Relaxed structures: La2Pt2Pd4B

One point defect at a time was put into La2Pt2Pd4B: La vacancy; La interstitial; N interstitial. The perfect cell has 36 atoms. Its lattice was held, and the atoms relaxed.

A neutral La vacancy in La2Pt2Pd4B (I4/mmm), 36-atom cell, relaxed in r2SCAN:
{"group": "I-42m", "cell": {"a": 8.583, "c": 17.142}, "sites": [["B", "8i", 0.2465, 0.2465, 0.6242], ["La", "2a", 0, 0, 0], ["La", "4c", 0, 0.5, 0], ["La", "4d", 0, 0.5, 0.25], ["La", "4e", 0, 0, 0.255], ["Pd", "16j", 0.0098, 0.2488, 0.8738], ["Pd", "16j", 0.0112, 0.2451, 0.3802], ["Pt", "8i", 0.2459, 0.2459, 0.5021], ["Pt", "8i", 0.2496, 0.2496, 0.2478]]}

A neutral La vacancy in La2Pt2Pd4B (I4/mmm), 36-atom cell, relaxed in PBEsol:
{"group": "I-42m", "cell": {"a": 8.488, "c": 16.964}, "sites": [["B", "8i", 0.2471, 0.2471, 0.6243], ["La", "2a", 0, 0, 0], ["La", "4c", 0, 0.5, 0], ["La", "4d", 0, 0.5, 0.25], ["La", "4e", 0, 0, 0.2542], ["Pd", "16j", 0.0092, 0.249, 0.8741], ["Pd", "16j", 0.0099, 0.2452, 0.3796], ["Pt", "8i", 0.2456, 0.2456, 0.5006], ["Pt", "8i", 0.2495, 0.2495, 0.2496]]}

A neutral La interstitial in La2Pt2Pd4B (I4/mmm), 36-atom cell, relaxed in r2SCAN:
37
Lattice="6.0693 6.0693 0 -6.0693 6.0693 0 6.0693 0 8.5711" pbc="T T T"
Pt 0.202 0.762 0.103
Pd -1.822 10.214 0.121
Pd 1.722 10.307 0.08
Pd 2.258 2.247 0.204
Pd 4.024 8.106 0.224
B 0.002 6.106 0.57
La -0.018 8.794 2.05
La -2.926 6.205 2.054
La 2.817 6.193 2.055
La 0.017 3.136 2.154
Pt 2.922 9.28 2.333
Pt 3.142 3.219 2.474
La 5.95 5.748 2.549
Pt -0.041 6.026 2.63
Pd 1.601 4.651 4.322
Pd 7.653 7.426 4.329
Pd 4.477 7.485 4.334
Pd 4.472 10.667 4.318
Pd 4.582 1.523 4.399
Pd 1.457 7.592 4.381
B 3.026 9.059 4.351
B 2.976 2.977 4.499
Pd 7.607 4.553 4.464
Pd 4.519 4.54 4.55
Pt -0.001 5.945 6.053
La 6.104 9.005 6.231
Pt 6.086 5.999 6.323
Pt 3.103 9.117 6.407
Pt 3.022 3.052 6.533
La 6.094 2.944 6.599
La 2.861 6.095 6.6
La 9.314 6.074 6.61
B 5.95 11.095 7.953
Pd 4.725 7.507 8.281
Pd 7.498 7.567 8.336
Pd 7.514 4.741 8.437
Pd 4.567 4.677 8.503

A neutral La interstitial in La2Pt2Pd4B (I4/mmm), 36-atom cell, relaxed in PBEsol:
37
Lattice="6.0017 6.0017 0 -6.0017 6.0017 0 6.0017 0 8.482" pbc="T T T"
Pt 0.204 0.708 0.107
Pd 4.188 4.117 0.125
Pd 1.696 10.212 0.075
Pd 2.216 2.205 0.193
Pd 4.002 7.983 0.221
B 0.003 6.058 0.492
La -2.927 6.158 2.04
La -0.022 8.713 2.022
La 2.808 6.149 2.052
La 0.019 3.069 2.153
Pt 2.895 9.193 2.281
Pt 3.098 3.196 2.434
La 5.871 5.664 2.527
Pt -0.049 5.951 2.548
Pd 4.53 1.516 4.331
Pd 1.583 4.618 4.259
Pd 7.556 7.327 4.302
Pd 4.444 7.386 4.319
Pd 1.432 7.517 4.311
B 3.006 8.95 4.293
Pd 4.419 10.559 4.256
Pd 7.511 4.485 4.433
B 2.925 2.944 4.457
Pd 4.484 4.472 4.524
Pt -0.003 5.897 5.967
La 6.05 8.911 6.151
Pt 6.021 5.923 6.312
Pt 3.081 9.022 6.342
Pt 3.003 3.029 6.483
La 2.836 6.028 6.53
La 9.201 6.008 6.535
La 6.037 2.901 6.558
B 5.873 10.936 7.822
Pd 4.661 7.456 8.197
Pd 7.429 7.508 8.263
Pd 7.452 4.682 8.4
Pd 4.502 4.613 8.473

A neutral N interstitial in La2Pt2Pd4B (I4/mmm), 36-atom cell, relaxed in r2SCAN:
37
Lattice="6.0693 6.0693 0 -6.0693 6.0693 0 6.0693 0 8.5711" pbc="T T T"
B 0.012 6.011 0.022
N 0.012 1.053 0.696
La 0.012 3.012 2.09
Pt 3.089 3.105 2.148
La -3.114 6.126 2.093
Pt 0.012 6.053 2.129
La 3.138 6.126 2.093
Pt 3.004 9.174 2.148
La 0.012 9.046 2.18
Pt 6.081 5.91 2.476
B 3.036 3.029 4.226
Pd -1.473 4.621 4.204
Pd 1.497 4.621 4.204
B 3.058 9.098 4.226
Pd -1.452 7.506 4.286
Pd 1.476 7.506 4.286
Pd 4.617 7.508 4.32
Pd 7.546 7.508 4.32
Pd 4.63 4.549 4.387
Pd 7.533 4.549 4.387
Pt 3.001 3.066 6.328
Pt 0.012 5.98 6.262
Pt 3.092 9.135 6.328
La 3.025 6.075 6.424
La 9.138 6.075 6.424
La 6.081 9.077 6.364
Pt 6.081 5.999 6.47
La 6.081 2.936 6.551
B 0.012 6.097 8.331
Pd 4.62 7.636 8.53
Pd 7.543 7.636 8.53
Pd 1.948 7.891 8.493
Pd 10.215 7.891 8.493
Pd 4.58 10.511 8.539
Pd 7.582 10.511 8.539
Pd 4.424 4.576 8.568
Pd 7.739 4.576 8.568

A neutral N interstitial in La2Pt2Pd4B (I4/mmm), 36-atom cell, relaxed in PBEsol:
37
Lattice="6.0017 6.0017 0 -6.0017 6.0017 0 6.0017 0 8.482" pbc="T T T"
B 0.012 5.95 0.02
N 0.012 1.061 0.712
La 0.012 2.992 2.08
Pt 3.055 3.072 2.101
Pt 0.012 5.994 2.127
La -3.076 6.06 2.072
La 3.1 6.06 2.072
Pt 2.97 9.074 2.101
La 0.012 8.951 2.151
Pt 6.013 5.843 2.45
B 3.002 2.985 4.182
Pd -1.463 4.566 4.163
Pd 1.487 4.566 4.163
Pd -1.436 7.427 4.239
Pd 1.46 7.427 4.239
B 3.024 8.987 4.182
Pd 4.57 4.491 4.339
Pd 7.457 4.491 4.339
Pd 4.565 7.425 4.276
Pd 7.462 7.425 4.276
Pt 0.012 5.917 6.19
Pt 2.965 3.031 6.287
Pt 3.06 9.032 6.287
La 6.013 8.98 6.299
Pt 6.013 5.938 6.378
La 2.991 6.008 6.354
La 9.036 6.008 6.354
La 6.013 2.906 6.48
B 0.012 6.022 8.261
Pd 4.563 7.555 8.439
Pd 7.464 7.555 8.439
Pd 1.904 7.774 8.402
Pd 10.123 7.774 8.402
Pd 4.525 10.404 8.448
Pd 7.502 10.404 8.448
Pd 4.383 4.52 8.475
Pd 7.644 4.52 8.475
